Relaxed structures: YNi2Ga

Films of YNi2Ga were cut with (10-10) or (11-20) faces. Each has the bulk's composition, and bare surfaces. Indices refer to the conventional cell of the ordered crystal (R-3m). The in-plane lattice was held at the bulk's, and all atoms relaxed.

YNi2Ga (R-3m), relaxed in PBEsol:
{"group": "R-3m", "cell": {"a": 4.091, "c": 13.366}, "sites": [["Ga", "3b", 0, 0, 0.5], ["Ni", "6c", 0, 0, 0.2018], ["Y", "3a", 0, 0, 0]]}

The (10-10) surface of YNi2Ga (R-3m), 11.8 Å film, relaxed in r2SCAN:
40
Lattice="13.5925 0 0 0 4.107 0 0 0 23.6292" pbc="T T F"
Ni 7.113 2.053 6.539
Ga 11.912 2.053 6.721
Y 4.403 2.053 6.886
Ni 0.675 2.053 6.959
Ni 6.248 0 7.547
Ga 1.654 0 7.697
Y 9.13 0 7.686
Ni 12.602 0 7.703
Ni 2.56 2.053 8.754
Ga 6.814 2.053 8.816
Ni 10.834 2.053 8.758
Y 13.568 2.053 9.45
Y 4.53 0 9.944
Ga 11.256 0 9.934
Ni 7.257 0 9.989
Ni 1.873 0 10.143
Y 8.974 2.053 11.059
Ni 6.237 2.053 11.165
Ga 2.488 2.053 11.269
Ni 11.647 2.053 11.274
Ga 6.574 0 12.361
Ni 11.008 0 12.355
Ni 2.824 0 12.464
Y 0.088 0 12.57
Ni 7.189 2.053 13.486
Ni 1.805 2.053 13.64
Y 4.532 2.053 13.686
Ga 11.398 2.053 13.695
Y 9.086 0 14.179
Ga 2.248 0 14.814
Ni 6.502 0 14.875
Ni 11.82 0 14.871
Ga 7.407 2.053 15.932
Ni 10.052 2.053 15.926
Y 13.524 2.053 15.943
Ni 2.813 2.053 16.082
Y 4.659 0 16.743
Ni 8.386 0 16.67
Ga 10.742 0 16.908
Ni 1.949 0 17.09

The (10-10) surface of YNi2Ga (R-3m), 11.8 Å film, relaxed in PBEsol:
40
Lattice="13.3659 0 0 0 4.0907 0 0 0 23.6292" pbc="T T F"
Ni 7.052 2.045 6.562
Ga 11.687 2.045 6.725
Y 4.358 2.045 6.876
Ni 0.675 2.045 6.97
Ni 6.168 0 7.557
Ga 1.653 0 7.707
Y 9 0 7.691
Ni 12.378 0 7.719
Ni 2.559 2.045 8.768
Ga 6.729 2.045 8.834
Ni 10.637 2.045 8.786
Y 13.356 2.045 9.443
Y 4.461 0 9.895
Ga 11.07 0 9.95
Ni 7.162 0 10.004
Ni 1.836 0 10.156
Y 8.814 2.045 11.108
Ni 6.075 2.045 11.166
Ga 2.502 2.045 11.271
Ni 11.473 2.045 11.273
Ga 6.409 0 12.358
Ni 10.804 0 12.356
Y 0.096 0 12.521
Ni 2.836 0 12.463
Ni 7.075 2.045 13.473
Ni 1.749 2.045 13.625
Y 4.449 2.045 13.734
Ga 11.207 2.045 13.68
Y 8.921 0 14.187
Ga 2.181 0 14.795
Ni 11.64 0 14.843
Ni 6.351 0 14.861
Ga 7.258 2.045 15.922
Ni 9.899 2.045 15.91
Y 13.276 2.045 15.938
Ni 2.742 2.045 16.073
Ni 8.235 0 16.659
Y 4.553 0 16.753
Ga 10.589 0 16.904
Ni 1.859 0 17.067

The (11-20) surface of YNi2Ga (R-3m), 12.3 Å film, relaxed in r2SCAN:
24
Lattice="6.5587 -0.0437 0 -1.3827 4.9233 0 0 0 23.228" pbc="T T F"
Ga -0.691 2.462 6.479
Ni 4.406 0.501 6.569
Y 2.588 2.44 6.595
Ni 0.77 4.379 6.569
Y 0 0 8.501
Ni 4.651 1.988 8.544
Ni 0.525 2.892 8.544
Ga 3.279 -0.022 8.576
Ni 4.457 0.465 10.6
Y 2.588 2.44 10.603
Ga -0.691 2.462 10.571
Ni 0.719 4.415 10.6
Y 0 0 12.625
Ni 4.69 1.931 12.628
Ni 0.486 2.949 12.628
Ga 3.279 -0.022 12.657
Ni 4.496 0.408 14.684
Y 2.588 2.44 14.727
Ga -0.691 2.462 14.652
Ni 0.68 4.471 14.684
Y 0 0 16.633
Ga 3.279 -0.022 16.749
Ni 4.74 1.895 16.659
Ni 0.436 2.984 16.659

The (11-20) surface of YNi2Ga (R-3m), 12.3 Å film, relaxed in PBEsol:
24
Lattice="6.4932 -0.0017 0 -1.3377 4.8619 0 0 0 23.228" pbc="T T F"
Ga -0.669 2.431 6.487
Ni 4.392 0.497 6.588
Y 2.578 2.43 6.609
Ni 0.764 4.364 6.588
Y 0 0 8.511
Ga 3.247 -0.001 8.587
Ni 4.601 2.013 8.555
Ni 0.554 2.847 8.555
Ni 4.435 0.467 10.603
Ga -0.669 2.431 10.576
Y 2.578 2.43 10.611
Ni 0.721 4.393 10.603
Y 0 0 12.617
Ni 4.636 1.961 12.625
Ni 0.519 2.899 12.625
Ga 3.247 -0.001 12.652
Ga -0.669 2.431 14.641
Ni 4.47 0.415 14.673
Y 2.578 2.43 14.717
Ni 0.686 4.445 14.673
Y 0 0 16.619
Ni 4.679 1.932 16.64
Ni 0.476 2.928 16.64
Ga 3.247 -0.001 16.741
